Crystal record: Ba3Re2MnO9 (P63/mmc)

The starting structure is that of Ba3Ru2CuO9 (Cmcm), with Cu replaced by Mn, and Ru replaced by Re.

Method
VASP relaxed the atoms and the lattice in PBE+U, with PBE PAW potentials (O, Mn_pv, Ba_sv_GW, Re), a 520 eV cutoff, Gaussian smearing of 0.05 eV, U = 3.9 eV on Mn d and 5×5×2 k-points along the computed cell's own vectors. r2SCAN was run once at that geometry, with no U, from the same starting spins. The spins are collinear and spin–orbit coupling is left out, so no moment has an orbital part. An atom's moment is the part within a sphere round it, so the atoms' moments needn't add up to the cell's. In a test, such moments on V to Ni lay typically 0.2 to 0.4 μB from measured ordered moments. In a test, a search of spin orders like the one below ended with antiparallel spins for three in four known antiferromagnets, and with parallel ones for seven in eight ferromagnets.

Computing times, on virtual CPUs of a shared Intel Xeon server
Method | k-points | Work | Runs | Total CPU time
PBE+U (VASP) | 5×5×2 | 1 cell of 30 atoms, relaxed | 14 | 32 h
r2SCAN (VASP) | 5×5×2 | 1 cell of 30 atoms, fixed geometry | 1 | 99 min
A total includes any relaxation, mostly from another method's geometry, and further runs for band edges, spin states, other properties or references, whose cells and meshes can differ.

In a metal, r2SCAN tends to overstate moments. The PBE+U formation energy is against the pure elements, each relaxed by the same method but with no U on Mn. It includes the fitted corrections of Wang et al. (2021) that the Materials Project uses: −0.687 eV for each O and −1.668 eV for each Mn. In a test on known compounds, such values lay typically 0.05 eV per atom from measured enthalpies, and over 0.18 in one case of ten. It doesn't show whether the crystal is stable against other compounds.

Structure
The crystal is hexagonal (P63/mmc). Its 30-atom cell in POSCAR format:
Ba3Re2MnO9
1.0
2.9634 -5.1327 0
2.9634 5.1327 0
0 0 14.1287
O Mn Ba Re
18 2 6 4
Direct
0.8255 0.651 0.9114
0.651 0.8255 0.0886
0.1745 0.349 0.4114
0.349 0.1745 0.5886
0.1745 0.349 0.0886
0.349 0.1745 0.9114
0.8255 0.651 0.5886
0.651 0.8255 0.4114
0.1745 0.8255 0.0886
0.8255 0.1745 0.9114
0.8255 0.1745 0.5886
0.1745 0.8255 0.4114
0.4957 0.5043 0.25
0.5043 0.4957 0.75
0.4957 0.9915 0.25
0.9915 0.4957 0.75
0.5043 0.0085 0.75
0.0085 0.5043 0.25
0 0 0
0 0 0.5
0.6667 0.3333 0.0936
0.3333 0.6667 0.9064
0.3333 0.6667 0.5936
0.6667 0.3333 0.4064
0 0 0.75
0 0 0.25
0.6667 0.3333 0.8382
0.3333 0.6667 0.1618
0.3333 0.6667 0.3382
0.6667 0.3333 0.6618

Spin moments in μB, in the same order of atoms:
PBE+U: −0.02 −0.02 0.02 0.02 −0.02 −0.02 0.02 0.02 −0.02 −0.02 0.02 0.02 0.00 0.00 0.00 0.00 0.00 0.00 4.56 −4.56 −0.01 −0.01 0.01 0.01 0.00 0.00 −0.74 −0.74 0.74 0.74
r2SCAN: −0.01 −0.01 0.01 0.01 −0.01 −0.01 0.01 0.01 −0.01 −0.01 0.01 0.01 0.00 0.00 0.00 0.00 0.00 0.00 4.44 −4.44 −0.01 −0.01 0.01 0.01 0.00 0.00 −0.86 −0.86 0.86 0.86

Results
Net spin moment of the 30-atom cell: PBE+U gives 0.00 μB, r2SCAN gives 0.01 μB
Formation energy: PBE+U gives −2.592 eV/atom
Volume: PBE+U gives 14.33 Å³ per atom

In PBE+U the state given has antiparallel spins that cancel, and no gap or one of under 0.1 eV. Its spins started with sizes of 5 μB on Mn. The crystal was first relaxed from a start with parallel spins, and one other pattern of signs was then tried at that geometry. That lay 81 meV per atom of Mn below the first state, so it was relaxed in its turn and is the one given. The first had parallel spins, with a net moment of 8.91 μB for this cell. An order that wasn't tried may lie lower. The relaxation kept the symmetry of the atoms and their starting spins. Any distortions of under 0.02 Å were then averaged out. The crystal started in the space group Cmcm and ended in P63/mmc. That change may belong to this one state at 0 K, and need not be seen in a sample.